Tetragonal ScTiPt4Al2 from first principles

This crystal was modelled from ScTiNi4Al2 (P4/mmm) by replacing Ni by Pt.

Structure relaxed by r2SCAN in our DFT code. Relaxed separately: the hybrid HSE06 (our DFT code), the machine-learned potential MACE-MPA-0 and BLYP (VASP).

Computing times, on virtual CPUs of a shared AMD EPYC server
Method | k-points | One run
r2SCAN (our DFT code) | 9×9×6 | 68 s on 1 CPU
BLYP (VASP) | 9×9×6 | not given
r2SCAN+rVV10 (our DFT code) | 9×9×6 | 89 s on 1 CPU
HSE06 (our DFT code) | 7×7×5 | 47 s on 4 CPUs
MACE-MPA-0 | n/a | 1 s on 1 CPU
One run is the wall time to compute the 8-atom cell from scratch, at fixed geometry with those k-points, plus any analysis of its bands, orbitals and charges, which differs between methods.

A machine-learned potential finds that this structure, once disturbed, distorts and gains at least 34 meV per atom. HSE06 tends to make a metal's bands too wide and its moments too large, so a GGA is often nearer to measurement. The density of states is a broadened average over interpolated bands, and can be 20% or more from the value at the Fermi level itself.

The crystal is tetragonal (P4/mmm). Its primitive cell in fractional coordinates:
a, b, c = 4.361, 4.361, 6.576 Å; α, β, γ = 90°, 90°, 90°
Al 0 0 0.5
Al 0.5 0.5 0
Sc 0 0 0
Ti 0.5 0.5 0.5
Pt 0 0.5 0.2671
Pt 0 0.5 0.7329
Pt 0.5 0 0.2671
Pt 0.5 0 0.7329

Property | Method and value
Formation energy (eV/atom) | r2SCAN gives −1.112, HSE06 gives −1.202, MACE-MPA-0 gives −1.068, BLYP gives −1.083
Volume per atom (Å³) | r2SCAN gives 15.63, HSE06 gives 15.59, MACE-MPA-0 gives 15.66, BLYP gives 16.70
Bulk modulus (GPa) | MACE-MPA-0 gives 177
Density of states at E_F (states/eV per atom) | r2SCAN gives 0.51, HSE06 gives 0.39, BLYP gives 0.59
Highest phonon at Γ (cm⁻¹) | r2SCAN gives 310, HSE06 gives 308, MACE-MPA-0 gives 299

It has no band gap in r2SCAN, and the states at the Fermi level are mainly Pt d and Ti d. It has none in HSE06 either.

At 0 K, r2SCAN finds it unstable, with imaginary vibration at the zone centre (down to 57i cm⁻¹).